Relaxed structures: WAlO4

The amount of Mg in WAlO4 was varied, by putting it in place of one W atom in cells of 36 and 24 atoms. In each cell the atoms and the lattice relaxed.

Mg substituting for W in WAlO4 (C2/m), 16.7% Mg, relaxed in r2SCAN:
36
Lattice="-4.3726 2.8765 -4.5557 4.7384 2.9029 -4.54 0.1573 -5.786 -4.5529" pbc="T T T"
O -0.974 -1.384 -10.439
O 1.302 0.033 -9.979
W 0.328 -1.559 -9.097
W 0.36 1.552 -9.135
W 0.362 4.333 -9.097
O -0.536 0.028 -8.225
O 3.951 -0.029 -8.211
O 3.877 -2.863 -8.102
O -0.631 -2.763 -8.148
O -0.617 2.865 -8.125
O -2.884 1.362 -7.767
O -2.886 -1.48 -7.74
O 1.68 -1.435 -7.7
O 1.674 1.468 -7.696
O 1.697 4.359 -7.745
Al 2.528 -0.009 -6.874
Al 2.407 -2.967 -6.827
Al -2.013 -2.89 -6.777
Al -1.892 0.068 -6.823
Al -2.008 2.882 -6.827
Al 2.548 2.895 -6.819
O -1.16 -4.366 -5.954
O -1.165 -1.464 -5.95
O -1.191 1.482 -5.983
O 3.4 -1.419 -5.91
O 3.399 1.431 -5.892
O 1.145 -0.135 -5.503
O -3.363 -0.035 -5.548
O -3.398 2.899 -5.528
O 1.178 3.044 -5.495
O 1.051 -2.926 -5.425
W 0.186 -1.339 -4.553
W 0.155 -4.45 -4.516
Mg 0.179 1.444 -4.549
O -0.82 -0.157 -3.603
O 1.548 1.405 -3.115

Mg substituting for W in WAlO4 (C2/m), 16.7% Mg, relaxed in PBEsol:
36
Lattice="-4.3785 2.8748 -4.5621 4.7473 2.8999 -4.5495 0.1599 -5.7791 -4.5593" pbc="T T T"
O -0.976 -1.379 -10.454
O 1.305 0.036 -9.995
W 0.333 -1.547 -9.113
W 0.364 1.556 -9.149
W 0.365 4.33 -9.112
O -0.631 -2.751 -8.157
O -0.53 0.033 -8.24
O 3.963 -0.029 -8.227
O 3.887 -2.87 -8.116
O -0.615 2.872 -8.138
O -2.889 -1.473 -7.75
O -2.883 1.361 -7.78
O 1.702 4.358 -7.761
O 1.687 -1.431 -7.716
O 1.678 1.468 -7.713
Al 2.535 -0.008 -6.884
Al 2.413 -2.96 -6.838
Al -2.015 -2.885 -6.788
Al -1.892 0.067 -6.835
Al -2.009 2.88 -6.837
Al 2.554 2.893 -6.831
O -1.158 -4.361 -5.959
O -1.166 -1.462 -5.956
O -1.186 1.483 -5.991
O 3.409 -1.42 -5.922
O 3.406 1.428 -5.901
O -3.367 -0.023 -5.557
O 1.151 -0.142 -5.515
O -3.403 2.889 -5.536
O 1.183 3.048 -5.509
O 1.051 -2.926 -5.432
W 0.187 -1.346 -4.559
Mg 0.18 1.443 -4.556
W 0.156 -4.449 -4.523
O -0.822 -0.162 -3.604
O 1.546 1.403 -3.122

Mg substituting for W in WAlO4 (C2/m), 16.7% Mg, relaxed in r2SCAN+D3(BJ):
36
Lattice="-4.3633 2.8723 -4.5459 4.7229 2.8968 -4.5261 0.1558 -5.7734 -4.5394" pbc="T T T"
O -0.978 -1.381 -10.412
O 1.295 0.033 -9.955
W 0.323 -1.557 -9.072
W 0.354 1.549 -9.111
W 0.356 4.326 -9.073
O -0.541 0.027 -8.201
O 3.936 -0.026 -8.183
O 3.862 -2.857 -8.074
O -0.635 -2.761 -8.123
O -0.622 2.86 -8.103
O -2.879 -1.471 -7.719
O 1.672 -1.43 -7.679
O -2.878 1.363 -7.747
O 1.666 1.466 -7.677
O 1.689 4.351 -7.723
Al 2.518 -0.008 -6.853
Al 2.397 -2.959 -6.807
Al -2.011 -2.883 -6.759
Al -1.89 0.069 -6.805
Al -2.006 2.878 -6.809
Al 2.537 2.89 -6.8
O -1.189 1.48 -5.965
O -1.159 -4.356 -5.936
O -1.164 -1.461 -5.933
O 3.387 -1.419 -5.894
O 3.386 1.429 -5.876
O 1.142 -0.129 -5.489
O -3.354 -0.033 -5.539
O -3.39 2.895 -5.516
O 1.172 3.034 -5.482
O 1.048 -2.917 -5.411
W 0.153 -4.44 -4.502
W 0.185 -1.333 -4.541
Mg 0.176 1.442 -4.537
O -0.821 -0.151 -3.591
O 1.54 1.403 -3.108

Mg substituting for W in WAlO4 (C2/m), 16.7% Mg, relaxed in HSE06:
36
Lattice="-4.3628 2.8689 -4.5468 4.7423 2.8981 -4.5432 0.1613 -5.7756 -4.5513" pbc="T T T"
O -0.955 -1.378 -10.431
O 1.309 0.04 -9.964
W 0.339 -1.555 -9.093
W 0.371 1.555 -9.129
W 0.375 4.324 -9.091
O -0.517 0.032 -8.225
O 3.887 -2.847 -8.111
O -0.615 -2.748 -8.148
O -0.601 2.849 -8.123
O -2.876 1.352 -7.759
O -2.879 -1.484 -7.736
O 1.688 -1.433 -7.696
O 1.682 1.466 -7.69
O 1.704 4.352 -7.746
Al 2.536 -0.01 -6.876
Al 2.41 -2.962 -6.827
Al -2.005 -2.885 -6.767
Al -1.879 0.067 -6.816
Al -1.996 2.875 -6.819
Al 2.556 2.889 -6.818
O -1.151 -4.361 -5.953
O -1.186 1.479 -5.977
O -1.156 -1.462 -5.947
O 3.411 -1.411 -5.907
O 3.408 1.427 -5.89
O 1.146 -0.147 -5.495
O -3.356 -0.048 -5.532
O -3.392 2.901 -5.516
O 1.182 3.05 -5.487
O 1.048 -2.926 -5.418
W 0.192 -1.34 -4.55
W 0.16 -4.45 -4.514
Mg 0.185 1.44 -4.546
O -0.777 -2.934 -3.679
O -0.812 -0.17 -3.605
O 1.556 1.402 -3.115

Mg substituting for W in WAlO4 (C2/m), 25% Mg, spin-polarized, relaxed in r2SCAN:
{"group": "Fmmm", "cell": {"a": 5.846, "b": 12.712, "c": 12.94}, "sites": [["Al", "8d", 0.25, 0, 0.25], ["Al", "8e", 0.25, 0.25, 0], ["Mg", "4b", 0, 0, 0.5], ["O", "8h", 0, 0.1519, 0], ["O", "8h", 0, 0.1607, 0.5], ["O", "16j", 0.25, 0.25, 0.1523], ["O", "16m", 0, 0.1016, 0.2531], ["O", "16n", 0.2295, 0, 0.1053], ["W", "4a", 0, 0, 0], ["W", "8c", 0, 0.25, 0.25]]}

Mg substituting for W in WAlO4 (C2/m), 25% Mg, spin-polarized, relaxed in PBEsol:
{"group": "Fmmm", "cell": {"a": 5.829, "b": 12.731, "c": 12.987}, "sites": [["Al", "8d", 0.25, 0, 0.25], ["Al", "8e", 0.25, 0.25, 0], ["Mg", "4b", 0, 0, 0.5], ["O", "8h", 0, 0.1519, 0], ["O", "8h", 0, 0.1602, 0.5], ["O", "16j", 0.25, 0.25, 0.1516], ["O", "16m", 0, 0.1015, 0.253], ["O", "16n", 0.2295, 0, 0.1051], ["W", "4a", 0, 0, 0], ["W", "8c", 0, 0.25, 0.25]]}

Mg substituting for W in WAlO4 (C2/m), 25% Mg, spin-polarized, relaxed in r2SCAN+D3(BJ):
{"group": "Fmmm", "cell": {"a": 5.835, "b": 12.682, "c": 12.901}, "sites": [["Al", "8d", 0.25, 0, 0.25], ["Al", "8e", 0.25, 0.25, 0], ["Mg", "4b", 0, 0, 0.5], ["O", "8h", 0, 0.152, 0], ["O", "8h", 0, 0.1605, 0.5], ["O", "16j", 0.25, 0.25, 0.1521], ["O", "16m", 0, 0.1015, 0.2531], ["O", "16n", 0.2298, 0, 0.1054], ["W", "4a", 0, 0, 0], ["W", "8c", 0, 0.25, 0.25]]}
